Relaxed structures: Co8Ge

In Co8Ge, every Co atom was replaced by Mn, Ru, Rh or Ir. Each began in the structure of Co8Ge, and the atoms and the lattice relaxed within its symmetry.

Co8Ge (I4/mmm), spin-polarized, relaxed in PBEsol (Quantum ESPRESSO):
{"group": "I4/mmm", "cell": {"a": 7.399, "c": 3.488}, "sites": [["Co", "8h", 0.1715, 0.1715, 0.5], ["Co", "8i", 0, 0.3395, 0], ["Ge", "2a", 0, 0, 0]]}

Mn8Ge (I4/mmm), relaxed in PBEsol (Quantum ESPRESSO):
{"group": "I4/mmm", "cell": {"a": 7.422, "c": 3.501}, "sites": [["Ge", "2a", 0, 0, 0], ["Mn", "8h", 0.176, 0.176, 0.5], ["Mn", "8i", 0, 0.3435, 0]]}

Ru8Ge (I4/mmm), relaxed in PBEsol (Quantum ESPRESSO):
{"group": "I4/mmm", "cell": {"a": 8.018, "c": 3.78}, "sites": [["Ge", "2a", 0, 0, 0], ["Ru", "8h", 0.1729, 0.1729, 0.5], ["Ru", "8i", 0, 0.3401, 0]]}

Rh8Ge (I4/mmm), relaxed in PBEsol (Quantum ESPRESSO):
{"group": "I4/mmm", "cell": {"a": 8.027, "c": 3.801}, "sites": [["Ge", "2a", 0, 0, 0], ["Rh", "8h", 0.1671, 0.1671, 0.5], ["Rh", "8i", 0, 0.3334, 0]]}

Ir8Ge (I4/mmm), relaxed in PBEsol (Quantum ESPRESSO):
{"group": "I4/mmm", "cell": {"a": 8.113, "c": 3.864}, "sites": [["Ge", "2a", 0, 0, 0], ["Ir", "8h", 0.1699, 0.1699, 0.5], ["Ir", "8i", 0, 0.3316, 0]]}

Mn8Ge (I4/mmm), held on the lattice of Co8Ge, relaxed in PBEsol (Quantum ESPRESSO):
{"group": "I4/mmm", "cell": {"a": 7.4, "c": 3.488}, "sites": [["Ge", "2a", 0, 0, 0], ["Mn", "8h", 0.1757, 0.1757, 0.5], ["Mn", "8i", 0, 0.3432, 0]]}
